Relaxed structures: Y5Hf3As8

In Y5Hf3As8, one As atom in 16 (next to 3 Hf and 3 Y) was replaced by P, Ge or Sb. All runs used one cell of 32 atoms, in which the atoms and the lattice relaxed.

Y5Hf3As8 (R-3m), relaxed in r2SCAN (VASP):
{"group": "R-3m", "cell": {"a": 7.964, "c": 19.617}, "sites": [["As", "6c", 0, 0, 0.2562], ["As", "18h", 0.0087, 0.5044, 0.2544], ["Hf", "9e", 0, 0.5, 0], ["Y", "3a", 0, 0, 0], ["Y", "3b", 0, 0, 0.5], ["Y", "9d", 0, 0.5, 0.5]]}

Y5Hf3As8 (R-3m), relaxed in PBEsol (VASP):
{"group": "R-3m", "cell": {"a": 7.883, "c": 19.419}, "sites": [["As", "6c", 0, 0, 0.2558], ["As", "18h", 0.0082, 0.5041, 0.2541], ["Hf", "9e", 0, 0.5, 0], ["Y", "3a", 0, 0, 0], ["Y", "3b", 0, 0, 0.5], ["Y", "9d", 0, 0.5, 0.5]]}

P substituting for As (next to 3 Hf and 3 Y) in Y5Hf3As8 (R-3m), 1 in 16, relaxed in r2SCAN (VASP):
{"group": "R3m", "cell": {"a": 7.95, "c": 39.167}, "sites": [["As", "3a", 0, 0, 0.3725], ["As", "3a", 0, 0, 0.628], ["As", "3a", 0, 0, 0.8708], ["As", "9b", 0.0086, 0.5043, 0.373], ["As", "9b", 0.0087, 0.5043, 0.8728], ["As", "9b", 0.171, 0.3419, 0.9605], ["As", "9b", 0.1711, 0.3422, 0.4606], ["Hf", "9b", 0.0007, 0.5004, 0.0002], ["Hf", "9b", 0.171, 0.342, 0.8325], ["P", "3a", 0, 0, 0.1283], ["Y", "3a", 0, 0, 0.0001], ["Y", "3a", 0, 0, 0.25], ["Y", "3a", 0, 0, 0.4999], ["Y", "3a", 0, 0, 0.7501], ["Y", "9b", 0.0041, 0.5021, 0.7509], ["Y", "9b", 0.1675, 0.335, 0.583]]}

P substituting for As (next to 3 Hf and 3 Y) in Y5Hf3As8 (R-3m), 1 in 16, relaxed in PBEsol (VASP):
{"group": "R3m", "cell": {"a": 7.869, "c": 38.767}, "sites": [["As", "3a", 0, 0, 0.3728], ["As", "3a", 0, 0, 0.6278], ["As", "3a", 0, 0, 0.8708], ["As", "9b", 0.008, 0.504, 0.8729], ["As", "9b", 0.0081, 0.504, 0.3731], ["As", "9b", 0.1707, 0.3414, 0.9604], ["As", "9b", 0.1709, 0.3418, 0.4605], ["Hf", "9b", 0.0009, 0.5004, 0.0003], ["Hf", "9b", 0.1714, 0.3427, 0.8324], ["P", "3a", 0, 0, 0.128], ["Y", "3a", 0, 0, 0.0001], ["Y", "3a", 0, 0, 0.25], ["Y", "3a", 0, 0, 0.4999], ["Y", "3a", 0, 0, 0.7501], ["Y", "9b", 0.0045, 0.5022, 0.751], ["Y", "9b", 0.1676, 0.3352, 0.5829]]}

Ge substituting for As (next to 3 Hf and 3 Y) in Y5Hf3As8 (R-3m), 1 in 16, relaxed in r2SCAN (VASP):
{"group": "R3m", "cell": {"a": 7.969, "c": 39.271}, "sites": [["As", "3a", 0, 0, 0.3719], ["As", "3a", 0, 0, 0.628], ["As", "3a", 0, 0, 0.8716], ["As", "9b", 0.0083, 0.5042, 0.873], ["As", "9b", 0.0094, 0.5047, 0.3727], ["As", "9b", 0.171, 0.3419, 0.9605], ["As", "9b", 0.1711, 0.3422, 0.4606], ["Ge", "3a", 0, 0, 0.128], ["Hf", "9b", 0.1668, 0.3335, 0.3334], ["Hf", "9b", 0.1687, 0.3373, 0.8329], ["Y", "3a", 0, 0, 0.0001], ["Y", "3a", 0, 0, 0.2501], ["Y", "3a", 0, 0, 0.5], ["Y", "3a", 0, 0, 0.7501], ["Y", "9b", 0.0011, 0.5006, 0.7502], ["Y", "9b", 0.1668, 0.3337, 0.5833]]}

Ge substituting for As (next to 3 Hf and 3 Y) in Y5Hf3As8 (R-3m), 1 in 16, relaxed in PBEsol (VASP):
{"group": "R3m", "cell": {"a": 7.885, "c": 38.872}, "sites": [["As", "3a", 0, 0, 0.1282], ["As", "3a", 0, 0, 0.3722], ["As", "3a", 0, 0, 0.6279], ["As", "9b", 0.0081, 0.504, 0.3729], ["As", "9b", 0.0083, 0.5041, 0.8729], ["As", "9b", 0.1706, 0.3412, 0.4602], ["As", "9b", 0.171, 0.3421, 0.9604], ["Ge", "3a", 0, 0, 0.8722], ["Hf", "9b", 0.0004, 0.5002, 0.9999], ["Hf", "9b", 0.003, 0.5015, 0.5004], ["Y", "3a", 0, 0, 0.2499], ["Y", "3a", 0, 0, 0.5], ["Y", "3a", 0, 0, 0.7499], ["Y", "3a", 0, 0, 0.9999], ["Y", "9b", 0.0002, 0.5001, 0.75], ["Y", "9b", 0.1669, 0.3338, 0.5832]]}

Sb substituting for As (next to 3 Hf and 3 Y) in Y5Hf3As8 (R-3m), 1 in 16, relaxed in r2SCAN (VASP):
{"group": "R3m", "cell": {"a": 8.002, "c": 39.393}, "sites": [["As", "3a", 0, 0, 0.3704], ["As", "3a", 0, 0, 0.6282], ["As", "3a", 0, 0, 0.8743], ["As", "9b", 0.0086, 0.5043, 0.873], ["As", "9b", 0.0094, 0.5047, 0.3725], ["As", "9b", 0.171, 0.342, 0.4605], ["As", "9b", 0.1712, 0.3424, 0.9605], ["Hf", "9b", 0.0158, 0.5079, 0.5016], ["Hf", "9b", 0.1676, 0.3352, 0.3329], ["Sb", "3a", 0, 0, 0.1283], ["Y", "3a", 0, 0, 0.2499], ["Y", "3a", 0, 0, 0.5002], ["Y", "3a", 0, 0, 0.7499], ["Y", "3a", 0, 0, 0.9998], ["Y", "9b", 0.003, 0.5015, 0.2505], ["Y", "9b", 0.1709, 0.3418, 0.0815]]}

Sb substituting for As (next to 3 Hf and 3 Y) in Y5Hf3As8 (R-3m), 1 in 16, relaxed in PBEsol (VASP):
{"group": "R3m", "cell": {"a": 7.92, "c": 38.984}, "sites": [["As", "3a", 0, 0, 0.3704], ["As", "3a", 0, 0, 0.6281], ["As", "3a", 0, 0, 0.8748], ["As", "9b", 0.0085, 0.5042, 0.873], ["As", "9b", 0.0088, 0.5044, 0.3726], ["As", "9b", 0.1706, 0.3412, 0.4604], ["As", "9b", 0.1709, 0.3418, 0.9603], ["Hf", "9b", 0.0167, 0.5083, 0.5017], ["Hf", "9b", 0.1677, 0.3353, 0.3328], ["Sb", "3a", 0, 0, 0.1283], ["Y", "3a", 0, 0, 0.25], ["Y", "3a", 0, 0, 0.5002], ["Y", "3a", 0, 0, 0.7499], ["Y", "3a", 0, 0, 0.9998], ["Y", "9b", 0.0034, 0.5017, 0.2506], ["Y", "9b", 0.171, 0.342, 0.0815]]}
